Relaxed structures: Bi4Te3

In Bi4Te3, every Bi atom was replaced by P, As, Y or In. Each began in the structure of Bi4Te3, and the atoms and the lattice relaxed within its symmetry.

Bi4Te3 (R-3m), relaxed in HSEsol (our DFT code):
{"group": "R-3m", "cell": {"a": 4.41, "c": 42.044}, "sites": [["Bi", "6c", 0, 0, 0.1473], ["Bi", "6c", 0, 0, 0.2862], ["Te", "3a", 0, 0, 0], ["Te", "6c", 0, 0, 0.4204]]}

P4Te3 (R-3m), unstable to distortion according to a learned potential, relaxed in PBEsol (our DFT code):
{"group": "R-3m", "cell": {"a": 3.808, "c": 35.987}, "sites": [["P", "6c", 0, 0, 0.1521], ["P", "6c", 0, 0, 0.2831], ["Te", "3a", 0, 0, 0], ["Te", "6c", 0, 0, 0.4277]]}

P4Te3 (R-3m), unstable to distortion according to a learned potential, relaxed in HSEsol (our DFT code):
{"group": "R-3m", "cell": {"a": 3.763, "c": 37.097}, "sites": [["P", "6c", 0, 0, 0.1526], ["P", "6c", 0, 0, 0.2846], ["Te", "3a", 0, 0, 0], ["Te", "6c", 0, 0, 0.424]]}

P4Te3 (R-3m), unstable to distortion according to a learned potential, relaxed in HSE06 (our DFT code) (doubtful: it relaxed to a cell whose proportions differ from the given one's by over 8%):
{"group": "R-3m", "cell": {"a": 3.767, "c": 38.979}, "sites": [["P", "6c", 0, 0, 0.1532], ["P", "6c", 0, 0, 0.2867], ["Te", "3a", 0, 0, 0], ["Te", "6c", 0, 0, 0.42]]}

P4Te3 (R-3m), unstable to distortion according to a learned potential, relaxed in LDA (CP2K):
{"group": "R-3m", "cell": {"a": 3.815, "c": 36.113}, "sites": [["P", "6c", 0, 0, 0.1523], ["P", "6c", 0, 0, 0.2833], ["Te", "3a", 0, 0, 0], ["Te", "6c", 0, 0, 0.4271]]}

As4Te3 (R-3m), relaxed in PBEsol (our DFT code):
{"group": "R-3m", "cell": {"a": 3.989, "c": 37.881}, "sites": [["As", "6c", 0, 0, 0.1504], ["As", "6c", 0, 0, 0.2844], ["Te", "3a", 0, 0, 0], ["Te", "6c", 0, 0, 0.4249]]}

As4Te3 (R-3m), relaxed in HSEsol (our DFT code):
{"group": "R-3m", "cell": {"a": 3.949, "c": 38.712}, "sites": [["As", "6c", 0, 0, 0.1509], ["As", "6c", 0, 0, 0.2853], ["Te", "3a", 0, 0, 0], ["Te", "6c", 0, 0, 0.4225]]}

Y4Te3 (R-3m), relaxed in PBEsol (our DFT code):
{"group": "R-3m", "cell": {"a": 4.123, "c": 41.851}, "sites": [["Te", "3a", 0, 0, 0], ["Te", "6c", 0, 0, 0.4228], ["Y", "6c", 0, 0, 0.1344], ["Y", "6c", 0, 0, 0.2877]]}

Y4Te3 (R-3m), relaxed in r2SCAN (our DFT code):
{"group": "R-3m", "cell": {"a": 4.193, "c": 42.382}, "sites": [["Te", "3a", 0, 0, 0], ["Te", "6c", 0, 0, 0.4221], ["Y", "6c", 0, 0, 0.1344], ["Y", "6c", 0, 0, 0.2881]]}

Y4Te3 (R-3m), relaxed in HSEsol (our DFT code):
{"group": "R-3m", "cell": {"a": 4.132, "c": 41.901}, "sites": [["Te", "3a", 0, 0, 0], ["Te", "6c", 0, 0, 0.4222], ["Y", "6c", 0, 0, 0.1342], ["Y", "6c", 0, 0, 0.288]]}

Y4Te3 (R-3m), relaxed in HSE06 (our DFT code):
{"group": "R-3m", "cell": {"a": 4.169, "c": 42.386}, "sites": [["Te", "3a", 0, 0, 0], ["Te", "6c", 0, 0, 0.422], ["Y", "6c", 0, 0, 0.1344], ["Y", "6c", 0, 0, 0.2882]]}

In4Te3 (R-3m), relaxed in HSEsol (our DFT code):
{"group": "R-3m", "cell": {"a": 4.282, "c": 38.793}, "sites": [["In", "6c", 0, 0, 0.1412], ["In", "6c", 0, 0, 0.2868], ["Te", "3a", 0, 0, 0], ["Te", "6c", 0, 0, 0.4301]]}

In4Te3 (R-3m), relaxed in HSE06 (our DFT code):
{"group": "R-3m", "cell": {"a": 4.345, "c": 39.382}, "sites": [["In", "6c", 0, 0, 0.1407], ["In", "6c", 0, 0, 0.287], ["Te", "3a", 0, 0, 0], ["Te", "6c", 0, 0, 0.4303]]}

In4Te3 (R-3m), relaxed in LDA (CP2K):
{"group": "R-3m", "cell": {"a": 4.277, "c": 38.293}, "sites": [["In", "6c", 0, 0, 0.142], ["In", "6c", 0, 0, 0.2864], ["Te", "3a", 0, 0, 0], ["Te", "6c", 0, 0, 0.4301]]}

In4Te3 (R-3m), held on the lattice of Bi4Te3, relaxed in PBEsol (our DFT code):
{"group": "R-3m", "cell": {"a": 4.44, "c": 41.482}, "sites": [["In", "6c", 0, 0, 0.1387], ["In", "6c", 0, 0, 0.2879], ["Te", "3a", 0, 0, 0], ["Te", "6c", 0, 0, 0.4308]]}

In4Te3 (R-3m), held on the lattice of Bi4Te3, relaxed in r2SCAN (our DFT code):
{"group": "R-3m", "cell": {"a": 4.47, "c": 43.634}, "sites": [["In", "6c", 0, 0, 0.1387], ["In", "6c", 0, 0, 0.2899], ["Te", "3a", 0, 0, 0], ["Te", "6c", 0, 0, 0.4363]]}

In4Te3 (R-3m), held on the lattice of Bi4Te3, relaxed in HSEsol (our DFT code):
{"group": "R-3m", "cell": {"a": 4.412, "c": 41.977}, "sites": [["In", "6c", 0, 0, 0.1384], ["In", "6c", 0, 0, 0.2883], ["Te", "3a", 0, 0, 0], ["Te", "6c", 0, 0, 0.4324]]}

In4Te3 (R-3m), held on the lattice of Bi4Te3, relaxed in HSE06 (our DFT code):
{"group": "R-3m", "cell": {"a": 4.447, "c": 43.117}, "sites": [["In", "6c", 0, 0, 0.1384], ["In", "6c", 0, 0, 0.2893], ["Te", "3a", 0, 0, 0], ["Te", "6c", 0, 0, 0.4352]]}

In4Te3 (R-3m), held on the lattice of Bi4Te3, relaxed in LDA (CP2K):
{"group": "R-3m", "cell": {"a": 4.42, "c": 41.351}, "sites": [["In", "6c", 0, 0, 0.1388], ["In", "6c", 0, 0, 0.2879], ["Te", "3a", 0, 0, 0], ["Te", "6c", 0, 0, 0.4312]]}
